Relaxed structures: In2Ga3AlAs6

In In2Ga3AlAs6, every As atom was replaced by N, P or Sb. Each began in the structure of In2Ga3AlAs6, and the atoms and the lattice relaxed within its symmetry.

In2Ga3AlAs6 (P3m1), relaxed in PBEsol:
{"group": "P3m1", "cell": {"a": 4.105, "c": 20.17}, "sites": [["Al", "1b", "1/3", "2/3", 0.6665], ["As", "1a", 0, 0, 0.1281], ["As", "1a", 0, 0, 0.6284], ["As", "1b", "1/3", "2/3", 0.2876], ["As", "1b", "1/3", "2/3", 0.7885], ["As", "1c", "2/3", "1/3", 0.4678], ["As", "1c", "2/3", "1/3", 0.948], ["Ga", "1a", 0, 0, 0.5064], ["Ga", "1b", "1/3", "2/3", 0.1665], ["Ga", "1c", "2/3", "1/3", 0.8269], ["In", "1a", 0, 0, 0.9978], ["In", "1c", "2/3", "1/3", 0.3376]]}

In2Ga3AlN6 (P3m1), relaxed in PBEsol:
{"group": "P3m1", "cell": {"a": 3.275, "c": 16.21}, "sites": [["Al", "1b", "1/3", "2/3", 0.6676], ["Ga", "1a", 0, 0, 0.5119], ["Ga", "1b", "1/3", "2/3", 0.1671], ["Ga", "1c", "2/3", "1/3", 0.8229], ["In", "1a", 0, 0, 0.9954], ["In", "1c", "2/3", "1/3", 0.3398], ["N", "1a", 0, 0, 0.129], ["N", "1a", 0, 0, 0.6325], ["N", "1b", "1/3", "2/3", 0.2855], ["N", "1b", "1/3", "2/3", 0.7838], ["N", "1c", "2/3", "1/3", 0.4733], ["N", "1c", "2/3", "1/3", 0.9411]]}

In2Ga3AlP6 (P3m1), relaxed in PBEsol:
{"group": "P3m1", "cell": {"a": 3.951, "c": 19.424}, "sites": [["Al", "1b", "1/3", "2/3", 0.6667], ["Ga", "1a", 0, 0, 0.5066], ["Ga", "1b", "1/3", "2/3", 0.1665], ["Ga", "1c", "2/3", "1/3", 0.8269], ["In", "1a", 0, 0, 0.9976], ["In", "1c", "2/3", "1/3", 0.3375], ["P", "1a", 0, 0, 0.1283], ["P", "1a", 0, 0, 0.6284], ["P", "1b", "1/3", "2/3", 0.2873], ["P", "1b", "1/3", "2/3", 0.7885], ["P", "1c", "2/3", "1/3", 0.4681], ["P", "1c", "2/3", "1/3", 0.9475]]}

In2Ga3AlSb6 (P3m1), relaxed in PBEsol:
{"group": "P3m1", "cell": {"a": 4.425, "c": 21.704}, "sites": [["Al", "1b", "1/3", "2/3", 0.6665], ["Ga", "1a", 0, 0, 0.505], ["Ga", "1b", "1/3", "2/3", 0.1663], ["Ga", "1c", "2/3", "1/3", 0.8279], ["In", "1a", 0, 0, 0.9983], ["In", "1c", "2/3", "1/3", 0.337], ["Sb", "1a", 0, 0, 0.128], ["Sb", "1a", 0, 0, 0.6275], ["Sb", "1b", "1/3", "2/3", 0.2881], ["Sb", "1b", "1/3", "2/3", 0.7894], ["Sb", "1c", "2/3", "1/3", 0.4665], ["Sb", "1c", "2/3", "1/3", 0.9495]]}

In2Ga3AlP6 (P3m1), held on the lattice of In2Ga3AlAs6, relaxed in PBEsol:
{"group": "P3m1", "cell": {"a": 4.105, "c": 20.17}, "sites": [["Al", "1b", "1/3", "2/3", 0.667], ["Ga", "1a", 0, 0, 0.5068], ["Ga", "1b", "1/3", "2/3", 0.1671], ["Ga", "1c", "2/3", "1/3", 0.8277], ["In", "1a", 0, 0, 0.9967], ["In", "1c", "2/3", "1/3", 0.3363], ["P", "1a", 0, 0, 0.128], ["P", "1a", 0, 0, 0.6284], ["P", "1b", "1/3", "2/3", 0.2878], ["P", "1b", "1/3", "2/3", 0.7884], ["P", "1c", "2/3", "1/3", 0.4675], ["P", "1c", "2/3", "1/3", 0.9482]]}
